Relaxed structures: Sn2Si3CGe4

The amount of Bi in Sn2Si3CGe4 was varied, by putting it in place of one Ge atom (site 1 of 4) in cells of 20 and 10 atoms. In each cell the atoms and the lattice relaxed.

Sn2Si3CGe4 (Imm2), relaxed in PBE+D3 (CP2K):
{"group": "Imm2", "cell": {"a": 3.9, "b": 3.976, "c": 28.319}, "sites": [["C", "2a", 0, 0, 0.46], ["Ge", "2a", 0, 0, 0.0389], ["Ge", "2a", 0, 0, 0.2572], ["Ge", "2a", 0, 0, 0.6372], ["Ge", "2a", 0, 0, 0.8553], ["Si", "2b", 0, 0.5, 0.5887], ["Si", "2b", 0, 0.5, 0.8072], ["Si", "2b", 0, 0.5, 0.9904], ["Sn", "2b", 0, 0.5, 0.1982], ["Sn", "2b", 0, 0.5, 0.4169]]}

Bi substituting for Ge (site 1 of 4) in Sn2Si3CGe4 (Imm2), 12.5% Bi, relaxed in r2SCAN (our DFT code):
20
Lattice="-3.951 3.9738 0 -3.9526 -3.9754 0 -1.9763 -1.9877 14.1461" pbc="T T T"
Si -3.821 -0.002 0.466
Si -0.131 0.001 0.466
C -3.952 -1.988 1.24
C -3.951 1.987 1.234
Sn -5.933 -1.982 2.446
Sn -5.922 1.979 2.446
Ge -5.928 -0.001 4.113
Ge -1.976 0 4.1
Si -3.955 -3.96 5.462
Si -3.949 -0.016 5.462
Ge -3.951 1.987 6.785
Ge -3.952 -1.988 6.852
Sn -5.965 -1.987 8.477
Sn -5.89 1.985 8.477
Ge -5.928 -3.976 10.133
Ge -5.928 -0.001 10.135
Si -3.953 -3.812 11.481
Si -3.952 -0.164 11.481
Bi -7.904 -1.989 13.009
Ge -3.952 -1.988 13.047

Bi substituting for Ge (site 1 of 4) in Sn2Si3CGe4 (Imm2), 12.5% Bi, relaxed in PBE (our DFT code):
20
Lattice="-3.9949 4.0003 0 -3.9972 -4.0026 0 -1.9986 -2.0013 14.3161" pbc="T T T"
Si -4.125 -4.002 0.484
Si -3.869 -0.002 0.484
C -3.997 -2.002 1.24
C -3.995 2 1.233
Sn -6 -1.996 2.451
Sn -5.988 1.993 2.451
Ge -1.998 -0.001 4.145
Ge -5.994 -0.002 4.158
Si -4 -3.985 5.519
Si -3.994 -0.019 5.519
Ge -3.997 -2.002 6.936
Ge -3.995 2 6.861
Sn -6.036 -2.001 8.581
Sn -5.952 1.998 8.581
Ge -5.995 -4.003 10.269
Ge -5.994 -0.002 10.271
Si -3.997 -3.832 11.631
Si -3.996 -0.171 11.631
Bi -7.993 -2.003 13.175
Ge -3.997 -2.002 13.226

Bi substituting for Ge (site 1 of 4) in Sn2Si3CGe4 (Imm2), 12.5% Bi, relaxed in PBE+D3 (CP2K):
20
Lattice="-3.993 3.9913 0 -3.994 -3.9923 0 -1.997 -1.9961 14.3109" pbc="T T T"
Si -4.116 -3.992 0.473
Si -3.872 -0.001 0.473
C -3.994 -1.996 1.232
C -3.993 1.995 1.225
Sn -5.996 -1.994 2.464
Sn -5.984 1.992 2.464
Ge -5.99 -0.001 4.158
Ge -1.997 0 4.151
Si -3.995 -3.973 5.523
Si -3.993 -0.019 5.523
Ge -3.994 -1.996 6.943
Ge -3.993 1.995 6.864
Sn -6.033 -1.996 8.579
Sn -5.947 1.995 8.579
Ge -5.991 -3.992 10.262
Ge -5.99 -0.001 10.263
Si -3.994 -3.819 11.623
Si -3.994 -0.173 11.623
Bi -7.987 -1.997 13.157
Ge -3.994 -1.996 13.222

Bi substituting for Ge (site 1 of 4) in Sn2Si3CGe4 (Imm2), 25% Bi, relaxed in r2SCAN (our DFT code):
10
Lattice="0 -4.0382 0 -3.9787 0 0 1.9893 -2.0191 -14.3883" pbc="T T T"
Si -1.989 -2.019 -13.673
C -1.989 -4.038 -13.053
Sn 0 -4.038 -11.838
Ge 0 -2.019 -10.187
Si -1.989 -2.019 -8.835
Ge -1.989 -4.038 -7.496
Sn 0 -4.038 -5.844
Ge 0 -2.019 -4.207
Si -1.989 -2.019 -2.876
Bi -1.989 -4.038 -1.127

Bi substituting for Ge (site 1 of 4) in Sn2Si3CGe4 (Imm2), 25% Bi, relaxed in PBE (our DFT code):
10
Lattice="0 -4.0647 0 -4.0252 0 0 2.0126 -2.0324 -14.5571" pbc="T T T"
Si -2.013 -2.032 -13.822
C -2.013 -4.065 -13.217
Sn 0 -4.065 -12
Ge 0 -2.032 -10.312
Si -2.013 -2.032 -8.947
Ge -2.013 -4.065 -7.588
Sn 0 -4.065 -5.912
Ge 0 -2.032 -4.243
Si -2.013 -2.032 -2.897
Bi -2.013 -4.065 -1.127

Bi substituting for Ge (site 1 of 4) in Sn2Si3CGe4 (Imm2), 25% Bi, relaxed in PBE+D3 (CP2K):
10
Lattice="0 -4.0616 0 -4.0207 0 0 2.0104 -2.0308 -14.5299" pbc="T T T"
Si -2.01 -2.031 -13.811
C -2.01 -4.062 -13.207
Sn 0 -4.062 -11.966
Ge 0 -2.031 -10.291
Si -2.01 -2.031 -8.924
Ge -2.01 -4.062 -7.565
Sn 0 -4.062 -5.895
Ge 0 -2.031 -4.235
Si -2.01 -2.031 -2.887
Bi -2.01 -4.062 -1.133
